Relaxed structures: HfZrTaS6

One point defect at a time was put into HfZrTaS6: S vacancy; Zr interstitial; Ta interstitial. The perfect cell has 27 atoms. Its lattice was held, and the atoms relaxed.

A neutral S vacancy in HfZrTaS6 (P312), 27-atom cell, relaxed in r2SCAN+D3(BJ):
26
Lattice="6.134 0 5.8737 -3.067 5.3122 5.8737 -3.067 -5.3122 5.8737" pbc="T T T"
S -1.985 -3.514 4.342
S 0.995 -1.816 4.382
S -2.056 0.037 4.399
S 4.02 0.069 4.373
S -2.004 3.482 4.406
Ta -0.083 -3.526 5.851
Zr -0.148 -0.278 6.007
S 2.071 0.116 7.206
S -1.025 1.78 7.256
S -1.088 -1.92 7.473
S 1.102 1.782 10.244
S 0.978 -1.875 10.26
S -2.119 0.011 10.276
Zr 3.063 -5.254 11.72
Hf 3.069 -1.808 11.716
Zr -0.014 -0.012 11.705
Ta 3.077 1.791 11.719
Hf -0.001 3.55 11.691
Ta 0.391 -3.562 11.888
Hf -3.231 -1.492 11.92
S -1.033 -1.929 13.065
S 2.082 0.062 13.18
S -1.08 1.792 13.165
S 2.052 3.466 13.185
S 2.135 -3.512 13.396
S -4.118 0.149 13.365

A neutral S vacancy in HfZrTaS6 (P312), 27-atom cell, relaxed in rVV10:
26
Lattice="6.2029 0 5.8726 -3.1014 5.3718 5.8726 -3.1014 -5.3718 5.8726" pbc="T T T"
S -2.014 -3.558 4.309
S 0.999 -1.829 4.366
S -2.075 0.041 4.373
S 4.066 0.077 4.357
S -2.021 3.516 4.381
Ta -0.088 -3.571 5.838
Zr -0.159 -0.269 6.015
S 2.086 0.126 7.219
S -1.039 1.798 7.283
S -1.095 -1.941 7.493
S 0.986 -1.892 10.236
S 1.104 1.804 10.222
S -2.141 0.005 10.256
Zr 3.112 -5.322 11.706
Hf 3.111 -1.825 11.704
Zr -0.011 -0.007 11.708
Ta 3.1 1.809 11.714
Hf -0.006 3.592 11.697
Ta 0.397 -3.593 11.891
Hf -3.262 -1.526 11.924
S -1.042 -1.947 13.087
S 2.106 0.059 13.197
S -1.09 1.811 13.183
S 2.076 3.51 13.2
S 2.171 -3.559 13.403
S -4.16 0.142 13.381

A neutral Zr interstitial in HfZrTaS6 (P312), 27-atom cell, relaxed in r2SCAN+D3(BJ):
{"group": "R32", "cell": {"a": 10.624, "c": 17.621}, "sites": [["Hf", "9d", 0, 0.666, 0], ["S", "18f", 0.106, 0.8887, 0.2481], ["S", "18f", 0.1067, 0.8906, 0.9172], ["S", "18f", 0.1084, 0.5559, 0.2482], ["Ta", "3a", 0, 0, 0], ["Ta", "6c", 0, 0, 0.3295], ["Zr", "3b", 0, 0, 0.5], ["Zr", "9d", 0, 0.3359, 0]]}

A neutral Zr interstitial in HfZrTaS6 (P312), 27-atom cell, relaxed in rVV10:
{"group": "R32", "cell": {"a": 10.744, "c": 17.618}, "sites": [["Hf", "9e", 0, 0.6664, 0.5], ["S", "18f", 0.1066, 0.8886, 0.7466], ["S", "18f", 0.107, 0.8906, 0.4159], ["S", "18f", 0.1076, 0.5553, 0.7476], ["Ta", "3b", 0, 0, 0.5], ["Ta", "6c", 0, 0, 0.1722], ["Zr", "3a", 0, 0, 0], ["Zr", "9e", 0, 0.3354, 0.5]]}

A neutral Ta interstitial in HfZrTaS6 (P312), 27-atom cell, relaxed in r2SCAN+D3(BJ):
{"group": "R3", "cell": {"a": 10.624, "c": 17.621}, "sites": [["Hf", "3a", 0, 0, 0.1675], ["Hf", "3a", 0, 0, 0.6737], ["Hf", "3a", 0, 0, 0.9887], ["S", "9b", 0.0989, 0.5435, 0.5871], ["S", "9b", 0.1057, 0.2275, 0.5961], ["S", "9b", 0.1092, 0.2223, 0.2504], ["S", "9b", 0.2143, 0.4454, 0.7513], ["S", "9b", 0.2147, 0.4411, 0.4252], ["S", "9b", 0.2174, 0.1057, 0.4284], ["Ta", "3a", 0, 0, 0.3403], ["Ta", "9b", 0.0043, 0.3129, 0.3417], ["Zr", "9b", 0.0041, 0.6807, 0.3408]]}

A neutral Ta interstitial in HfZrTaS6 (P312), 27-atom cell, relaxed in rVV10:
{"group": "R3", "cell": {"a": 10.744, "c": 17.618}, "sites": [["Hf", "3a", 0, 0, 0.0063], ["Hf", "3a", 0, 0, 0.32], ["Hf", "3a", 0, 0, 0.4998], ["S", "9b", 0.0984, 0.5433, 0.919], ["S", "9b", 0.1055, 0.5451, 0.5952], ["S", "9b", 0.1101, 0.2232, 0.5828], ["S", "9b", 0.2141, 0.4442, 0.0849], ["S", "9b", 0.215, 0.4411, 0.7598], ["S", "9b", 0.2176, 0.106, 0.7638], ["Ta", "3a", 0, 0, 0.6747], ["Ta", "9b", 0.0044, 0.3123, 0.6754], ["Zr", "9b", 0.0038, 0.6813, 0.6744]]}
